Ba2PdTe (Imma)

Ba2PdTe was modelled from Ba2PdSe (R-3m) by replacing Se by S, then rearranging the S and Pd atoms into a pattern of space group Imma, then replacing S by Te.

How was it computed?
The geometry is from HSE06 (VASP, 520 eV cutoff) under symmetry constraints. Values from r2SCAN (VASP) and the machine-learned potential PET-OMAD-S+D3(BJ) follow a separate relaxation.

Computing times, on virtual CPUs of a shared Intel Xeon server
Method | k-points | One run
HSE06 (VASP) | 2×2×2 | 31 min on 16 CPUs
r2SCAN (VASP) | 4×4×4 | 8.2 min on 16 CPUs
PET-OMAD-S+D3(BJ) | n/a | under 1 s on 1 CPU
One run is the wall time to compute the 16-atom cell from scratch, at fixed geometry with those k-points, plus any analysis of its bands, orbitals and charges, which differs between methods. Semilocal runs correct the energies, forces and stresses of HSE06 (VASP) for a coarse k-mesh, and a single run's time leaves them out.

Spin-orbit coupling is left out of the properties listed below, though the crystal holds Te. The HSE06 k-mesh is coarse, which can put its gap about 0.05 eV off.

Where are the atoms?
data_Ba2PdTe
_symmetry_space_group_name_H-M 'Imma'
_symmetry_Int_Tables_number 74
_cell_length_a 9.657
_cell_length_b 13.668
_cell_length_c 9.682
_cell_angle_alpha 90
_cell_angle_beta 90
_cell_angle_gamma 90
loop_
_atom_site_label
_atom_site_fract_x
_atom_site_fract_y
_atom_site_fract_z
Te1 0.25 0.25 0.75
Te2 0 0 0
Pd1 0 0 0.5
Pd2 0.25 0.25 0.25
Ba1 0.25 0.005 0.25
Ba2 0 0.25 0.0114
Ba3 0 0.25 0.4917

What does the calculation predict?
Band gap (eV): HSE06 gives 0.83, r2SCAN gives 0.78
Formation energy (eV/atom): HSE06 gives −1.252, r2SCAN gives −1.226, PET-OMAD-S+D3(BJ) gives −0.927
Volume per atom (Å³): HSE06 gives 39.94, r2SCAN gives 39.66, PET-OMAD-S+D3(BJ) gives 35.81
Bulk modulus (GPa): PET-OMAD-S+D3(BJ) gives 37

In HSE06 the gap is indirect; the valence edge is mainly Pd s; the conduction edge is mainly Pd p and Ba d. PBEsol in the program Quantum ESPRESSO disagrees on the band gap, giving 0.48 eV.

What is known of its stability?
At 0 K, PET-OMAD-S+D3(BJ) finds no imaginary vibration at the zone centre.